Relaxed structures: CH7N7O4

In CH7N7O4, every N atom was replaced by P or As. Each began in the structure of CH7N7O4, and the atoms and the lattice relaxed within its symmetry.

CH7N7O4 (Pc), relaxed in HSE06+D3 (VASP):
{"group": "Pc", "cell": {"a": 3.481, "b": 7.284, "c": 13.747, "beta": 94.1}, "sites": [["C", "2a", 0.3452, 0.4693, 0.1992], ["H", "2a", 0.0061, 0.2734, 0.0265], ["H", "2a", 0.093, 0.2172, 0.2038], ["H", "2a", 0.1588, 0.4216, 0.3352], ["H", "2a", 0.3914, 0.1479, 0.0553], ["H", "2a", 0.407, 0.3747, 0.8209], ["H", "2a", 0.5424, 0.4421, 0.5734], ["H", "2a", 0.604, 0.2882, 0.6702], ["N", "2a", 0.2323, 0.3066, 0.1622], ["N", "2a", 0.2685, 0.2723, 0.0638], ["N", "2a", 0.2948, 0.492, 0.7916], ["N", "2a", 0.5075, 0.4103, 0.6434], ["N", "2a", 0.7857, 0.0379, 0.8224], ["N", "2a", 0.8169, 0.1855, 0.4429], ["N", "2a", 0.8923, 0.132, 0.3514], ["O", "2a", 0.6425, 0.1545, 0.8735], ["O", "2a", 0.6712, 0.0912, 0.504], ["O", "2a", 0.8491, 0.0661, 0.7359], ["O", "2a", 0.9137, 0.3473, 0.458]]}

CH7N7O4 (Pc), relaxed in rVV10 (our DFT code):
{"group": "Pc", "cell": {"a": 3.415, "b": 7.356, "c": 13.733, "beta": 94.59}, "sites": [["C", "2a", 0.3488, 0.4684, 0.199], ["H", "2a", 0.0916, 0.2151, 0.2031], ["H", "2a", 0.1592, 0.4211, 0.3366], ["H", "2a", 0.3824, 0.1444, 0.052], ["H", "2a", 0.4092, 0.3738, 0.8214], ["H", "2a", 0.5507, 0.4406, 0.572], ["H", "2a", 0.6068, 0.2872, 0.6703], ["H", "2a", 0.9919, 0.2747, 0.0256], ["N", "2a", 0.2429, 0.3032, 0.1621], ["N", "2a", 0.2688, 0.2716, 0.0609], ["N", "2a", 0.2968, 0.4925, 0.7923], ["N", "2a", 0.5092, 0.4095, 0.6426], ["N", "2a", 0.7862, 0.0387, 0.8225], ["N", "2a", 0.8144, 0.1884, 0.4452], ["N", "2a", 0.8981, 0.1339, 0.3515], ["O", "2a", 0.6356, 0.1546, 0.8749], ["O", "2a", 0.6657, 0.0938, 0.5073], ["O", "2a", 0.854, 0.0682, 0.7348], ["O", "2a", 0.91, 0.3525, 0.4596]]}
